Crystal record: Sb2Ga3N5 (R3m)

Sb2Ga3N5 was modelled from In2Ga3P5 (R3m; itself made from GaP by substitution) by replacing P by N, then replacing In by Sb.

PBEsol: plane-wave DFT (our DFT code), gave the structure
PET-OMat-S: machine-learned potential, relaxed for itself

Computing times, on virtual CPUs of a shared Intel Xeon (Granite Rapids) server
Method | k-points | One run
PBEsol (our DFT code) | 10×10×10 | 3.2 min on 1 CPU
r2SCAN+SOC (our DFT code) | 10×10×10 | 24 min on 2 CPUs
PET-OMat-S | n/a | under 1 s on 1 CPU
One run is the wall time to compute the 10-atom cell from scratch, at fixed geometry with those k-points, plus any analysis of its bands, orbitals and charges, which differs between methods.

A machine-learned potential finds that this structure, once disturbed, distorts and gains at least 42 meV per atom. The density of states is a broadened average over interpolated bands, and can be 20% or more from the value at the Fermi level itself.

Formation energy (eV/atom): PBEsol gives 0.008, PET-OMat-S gives 0.044
Volume per atom (Å³): PBEsol gives 13.50, PET-OMat-S gives 14.85
Density of states at E_F (states/eV per atom): PBEsol gives 0.18

It has no band gap in PBEsol, and the states at the Fermi level are mainly N p. In VASP, PBEsol gives a formation energy of −0.039 eV/atom. Local-orbital LDA in the program CP2K disagrees on the formation energy, giving −0.143 eV/atom.

At 0 K, PET-OMat-S finds it unstable against strain.

The crystal is trigonal (R3m). Its primitive cell in JSON:
{"lattice_angstrom": [[1.6082, -2.7855, 0.0], [-3.2164, 0.0, 0.0], [0.0, 1.857, -15.0676]], "species": ["N", "N", "N", "N", "N", "Ga", "Ga", "Ga", "Sb", "Sb"], "fractional": [[0.0683, 0.0341, 0.1024], [0.9014, 0.4507, 0.352], [0.7276, 0.8638, 0.5914], [0.5073, 0.2537, 0.761], [0.2881, 0.644, 0.9321], [0.9812, 0.9906, 0.9719], [0.4195, 0.2098, 0.6293], [0.2005, 0.6002, 0.8007], [0.7876, 0.3938, 0.1814], [0.6185, 0.8093, 0.4278]]}